Computed properties of CaPbPt3O8 (R3m)

This crystal was built from Ca2Pt3O8 (R-3m) by replacing 50% of the Ca by Ba in an ordered pattern, then replacing Ba by Pb.

How was it computed?
Structure relaxed by LDA in the program VASP. Also run on that structure: the hybrid HSE06@PBE (GPAW) and revTPSS (VASP). Relaxed separately: the machine-learned potential SevenNet-0.

Computing times, on virtual CPUs of a shared server
Method | k-points | One run
LDA (VASP) | 5×5×5 | not given
revTPSS (VASP) | 5×5×5 | not given
HSE06@PBE (GPAW) | 3×3×3 | 4.8 min on 4 CPUs
SevenNet-0 | n/a | under 1 s on 1 CPU
One run is the wall time to compute the 13-atom cell from scratch, at fixed geometry with those k-points, plus any analysis of its bands, orbitals and charges, which differs between methods.

The HSE06@PBE k-mesh misses a band edge, which was reached by a step of 0.34 eV along the LDA bands. Spin-orbit coupling is left out of the properties listed below, though the crystal holds Pb and Pt. In revTPSS, the valence edge lies off the points of symmetry and was only roughly located, which at times puts the hole mass 10% or more off.

Where are the atoms?
The crystal is trigonal (R3m). Its primitive cell in extended XYZ format, in Å:
13
Lattice="3.1249 1.8041 5.176 -3.1249 1.8041 5.176 0 -3.6083 5.176" pbc="T T T"
O 0 0 9.433
O 0 0 6.103
O 0 -1.551 4.096
O -1.343 0.776 4.096
O 1.343 0.776 4.096
O 1.426 -0.823 11.402
O 0 1.647 11.402
O -1.426 -0.823 11.402
Pb 0 0 13.362
Ca 0 0 2.235
Pt 1.562 -0.902 5.18
Pt -1.562 -0.902 5.18
Pt 0 1.803 5.18

Ca has 6 O at 2.29 to 2.42 Å; Pt has 6 O at 2.01 to 2.03 Å; Pb has 6 O at 2.33 to 2.56 Å.

What is known of its stability?
At 0 K, SevenNet-0 finds no imaginary vibration at the zone centre.

What does the calculation predict?
Band gap (eV): LDA gives 0.29, HSE06@PBE gives 1.72, revTPSS gives 0.51
Formation energy (eV/atom): LDA gives −1.379, SevenNet-0 gives −1.073
Volume per atom (Å³): LDA gives 13.47, SevenNet-0 gives 14.21
Bulk modulus (GPa): SevenNet-0 gives 117
Harmonic-mean hole mass (m_e): revTPSS gives 1.38